Relaxed structures: Mo2Si3C5

In Mo2Si3C5, one Si atom in 12 (site 3 of 3) was replaced by In or Sb. All runs used one cell of 40 atoms, in which the atoms and the lattice relaxed.

Mo2Si3C5 (R3m), relaxed in PBE (VASP):
{"group": "R3m", "cell": {"a": 3.117, "c": 40.763}, "sites": [["C", "3a", 0, 0, 0.1352], ["C", "3a", 0, 0, 0.4065], ["C", "3a", 0, 0, 0.5923], ["C", "3a", 0, 0, 0.8639], ["C", "3a", 0, 0, 0.9981], ["Mo", "3a", 0, 0, 0.3545], ["Mo", "3a", 0, 0, 0.9492], ["Si", "3a", 0, 0, 0.0879], ["Si", "3a", 0, 0, 0.5456], ["Si", "3a", 0, 0, 0.8167]]}

In substituting for Si (site 3 of 3) in Mo2Si3C5 (R3m), 1 in 12, relaxed in PBE (VASP):
{"group": "R3m", "cell": {"a": 6.317, "c": 40.544}, "sites": [["C", "3a", 0, 0, 0.0093], ["C", "3a", 0, 0, 0.1257], ["C", "3a", 0, 0, 0.4082], ["C", "3a", 0, 0, 0.5964], ["C", "3a", 0, 0, 0.8654], ["C", "9b", 0.0015, 0.5008, 0.5945], ["C", "9b", 0.0111, 0.5055, 0.9989], ["C", "9b", 0.0294, 0.5147, 0.4054], ["C", "9b", 0.1669, 0.3338, 0.4695], ["C", "9b", 0.181, 0.362, 0.2004], ["In", "3a", 0, 0, 0.1814], ["Mo", "3a", 0, 0, 0.0577], ["Mo", "3a", 0, 0, 0.6467], ["Mo", "9b", 0.0142, 0.5071, 0.0486], ["Mo", "9b", 0.0244, 0.5122, 0.6467], ["Si", "3a", 0, 0, 0.4549], ["Si", "3a", 0, 0, 0.9128], ["Si", "9b", 0.0028, 0.5014, 0.1843], ["Si", "9b", 0.009, 0.5045, 0.4526], ["Si", "9b", 0.1672, 0.3344, 0.2464]]}

Sb substituting for Si (site 3 of 3) in Mo2Si3C5 (R3m), 1 in 12, relaxed in PBE (VASP):
40
Lattice="-3.1383 5.4357 0 -6.2763 0.0002 -0.0006 0.0013 3.6245 13.6994" pbc="T T T"
Mo -6.279 1.77 0.849
Mo -3.146 1.814 0.836
Mo -7.889 4.558 0.849
Mo -4.675 4.555 0.849
C -6.282 1.811 3.015
C -3.143 1.815 2.965
C -7.854 4.535 3.015
C -4.71 4.535 3.015
Si -4.701 2.714 3.535
Si -1.586 2.714 3.536
Si -6.281 5.453 3.535
Si -3.144 5.439 3.588
C -4.594 2.653 5.489
C -1.693 2.652 5.489
C -6.282 5.576 5.489
C -3.144 5.439 5.555
Sb -6.281 3.627 6.2
Si -3.143 3.637 6.182
Si -7.859 6.34 6.181
Si -4.704 6.34 6.182
C -3.143 3.629 8.109
C -7.852 6.344 8.108
C -4.711 6.344 8.109
C -6.282 3.627 8.334
Si -6.282 7.251 8.74
Si -4.676 4.554 8.816
Si -1.611 4.554 8.815
Si -3.143 7.208 8.815
C -6.285 7.249 10.622
C -4.659 4.564 10.691
C -1.628 4.566 10.69
C -3.141 7.188 10.69
Mo -6.283 3.626 11.56
Mo -3.14 3.582 11.655
Mo -7.813 6.367 11.66
Mo -4.75 6.37 11.655
C -6.281 3.627 13.52
C -3.141 3.614 13.655
C -7.838 6.352 13.663
C -4.722 6.353 13.655
